Relaxed structures: In3Te4

In In3Te4, a fraction x of the Te atoms was replaced by Se. Every composition used one cell of 14 atoms with 8 of these sites, and the atoms and the lattice relaxed.

In3Te4 (C2/m), relaxed in r2SCAN+D3(BJ) (VASP):
{"group": "C2/m", "cell": {"a": 7.405, "b": 4.278, "c": 13.961, "beta": 100.28}, "sites": [["In", "2a", 0, 0, 0], ["In", "4i", 0.0738, 0.5, 0.7236], ["Te", "4i", 0.1285, 0, 0.3824], ["Te", "4i", 0.2102, 0.5, 0.1273]]}

In3Te4 (C2/m), relaxed in rev-vdW-DF2 (VASP):
{"group": "C2/m", "cell": {"a": 7.487, "b": 4.323, "c": 13.702, "beta": 100.52}, "sites": [["In", "2a", 0, 0, 0], ["In", "4i", 0.0709, 0.5, 0.7178], ["Te", "4i", 0.1328, 0, 0.3926], ["Te", "4i", 0.2113, 0.5, 0.1311]]}

In3Se4 (C2/m), relaxed in r2SCAN+D3(BJ) (VASP):
{"group": "C2/m", "cell": {"a": 6.917, "b": 4.0, "c": 12.979, "beta": 100.13}, "sites": [["In", "2a", 0, 0, 0], ["In", "4i", 0.0723, 0.5, 0.7214], ["Se", "4i", 0.1279, 0, 0.3803], ["Se", "4i", 0.2097, 0.5, 0.1277]]}

In3Se4 (C2/m), relaxed in rev-vdW-DF2 (VASP):
{"group": "C2/m", "cell": {"a": 6.979, "b": 4.036, "c": 12.934, "beta": 100.34}, "sites": [["In", "2a", 0, 0, 0], ["In", "4i", 0.0706, 0.5, 0.7182], ["Se", "4i", 0.1307, 0, 0.3862], ["Se", "4i", 0.2109, 0.5, 0.1299]]}
